Relaxed structures: CuMnTe2

The amount of Cd in CuMnTe2 was varied, by putting it in place of one Mn atom in cells of 40 and 16 atoms. In each cell the atoms and the lattice relaxed.

Cd substituting for Mn in CuMnTe2 (P-4m2), 10% Cd, spin-polarized, relaxed in r2SCAN:
{"group": "I-4", "cell": {"a": 13.534, "c": 12.186}, "sites": [["Cd", "2b", 0, 0, 0.5], ["Cu", "2c", 0, 0.5, 0.25], ["Cu", "2d", 0, 0.5, 0.75], ["Cu", "8g", 0.1001, 0.2012, 0.2478], ["Cu", "8g", 0.1009, 0.2013, 0.7529], ["Mn", "2a", 0, 0, 0], ["Mn", "8g", 0.0989, 0.6988, 0.5002], ["Mn", "8g", 0.1011, 0.7, 0.9991], ["Te", "8g", 0.0489, 0.3511, 0.1315], ["Te", "8g", 0.0501, 0.8501, 0.8669], ["Te", "8g", 0.0502, 0.3496, 0.6344], ["Te", "8g", 0.0529, 0.8425, 0.3608], ["Te", "8g", 0.2482, 0.7517, 0.6317]]}

Cd substituting for Mn in CuMnTe2 (P-4m2), 10% Cd, spin-polarized, relaxed in PBEsol:
{"group": "I-4", "cell": {"a": 13.294, "c": 11.939}, "sites": [["Cd", "2b", 0, 0, 0.5], ["Cu", "2c", 0, 0.5, 0.25], ["Cu", "2d", 0, 0.5, 0.75], ["Cu", "8g", 0.0998, 0.2014, 0.247], ["Cu", "8g", 0.1014, 0.2018, 0.7541], ["Mn", "2a", 0, 0, 0], ["Mn", "8g", 0.0987, 0.6981, 0.5008], ["Mn", "8g", 0.1013, 0.7, 0.999], ["Te", "8g", 0.0488, 0.3515, 0.1287], ["Te", "8g", 0.05, 0.8502, 0.8692], ["Te", "8g", 0.0504, 0.3495, 0.6325], ["Te", "8g", 0.0543, 0.8395, 0.3616], ["Te", "8g", 0.2474, 0.2475, 0.371]]}

Cd substituting for Mn in CuMnTe2 (P-4m2), 25% Cd, spin-polarized, relaxed in r2SCAN:
{"group": "I-4m2", "cell": {"a": 8.591, "c": 12.232}, "sites": [["Cd", "2c", 0, 0.5, 0.25], ["Cu", "8g", 0.2497, 0.2497, 0], ["Mn", "2d", 0, 0.5, 0.75], ["Mn", "4e", 0, 0, 0.2481], ["Te", "8i", 0, 0.239, 0.3868], ["Te", "8i", 0, 0.2501, 0.8839]]}

Cd substituting for Mn in CuMnTe2 (P-4m2), 25% Cd, spin-polarized, relaxed in PBEsol:
{"group": "I-4m2", "cell": {"a": 8.425, "c": 12.035}, "sites": [["Cd", "2c", 0, 0.5, 0.25], ["Cu", "8g", 0.2496, 0.2496, 0], ["Mn", "2d", 0, 0.5, 0.75], ["Mn", "4e", 0, 0, 0.2466], ["Te", "8i", 0, 0.2334, 0.3847], ["Te", "8i", 0, 0.25, 0.8819]]}
